Relaxed structures: PbSnSe2

Films of PbSnSe2 with (11-20) faces were cut to different thicknesses. Each has the bulk's composition, and bare surfaces. Indices refer to the conventional cell of the ordered crystal (R-3m). On the cubic axes of the simpler crystal in which Sn and Pb aren't told apart, (11-20) is of the type {110}. The in-plane lattice was held at the bulk's, and all atoms relaxed.

The (11-20) surface of PbSnSe2 (R-3m), 4.3 Å film, relaxed in PBEsol (VASP):
8
Lattice="7.3849 -0.0003 0 -2.4567 6.957 0 0 0 15.1263" pbc="T T F"
Sn 3.692 0 6.574
Pb -1.228 3.478 6.554
Se 1.284 1.774 6.773
Se 3.644 5.183 6.773
Se 4.873 1.704 8.353
Se 0.055 5.252 8.353
Pb 0 0 8.572
Sn 2.464 3.478 8.553

The (11-20) surface of PbSnSe2 (R-3m), 6.4 Å film, relaxed in PBEsol (VASP):
12
Lattice="7.3849 -0.0003 0 -2.4567 6.957 0 0 0 17.2525" pbc="T T F"
Sn 3.692 0 6.648
Se 1.337 1.804 6.637
Pb -1.228 3.478 6.588
Se 3.591 5.153 6.637
Pb 0 0 8.626
Se 4.892 1.738 8.626
Sn 2.464 3.478 8.626
Se 0.036 5.218 8.626
Sn 3.692 0 10.604
Se 1.337 1.804 10.616
Se 3.591 5.153 10.616
Pb -1.228 3.478 10.664

The (11-20) surface of PbSnSe2 (R-3m), 8.5 Å film, relaxed in PBEsol (VASP):
16
Lattice="7.3849 -0.0003 0 -2.4567 6.957 0 0 0 19.3788" pbc="T T F"
Pb -1.228 3.478 6.513
Sn 3.692 0 6.605
Se 1.295 1.77 6.591
Se 3.633 5.186 6.591
Pb 0 0 8.449
Se 4.892 1.736 8.392
Sn 2.464 3.478 8.407
Se 0.036 5.22 8.392
Pb -1.228 3.478 10.929
Sn 3.692 0 10.971
Se 1.264 1.742 10.987
Se 3.664 5.215 10.987
Se 4.861 1.708 12.787
Sn 2.464 3.478 12.774
Se 0.067 5.249 12.787
Pb 0 0 12.866
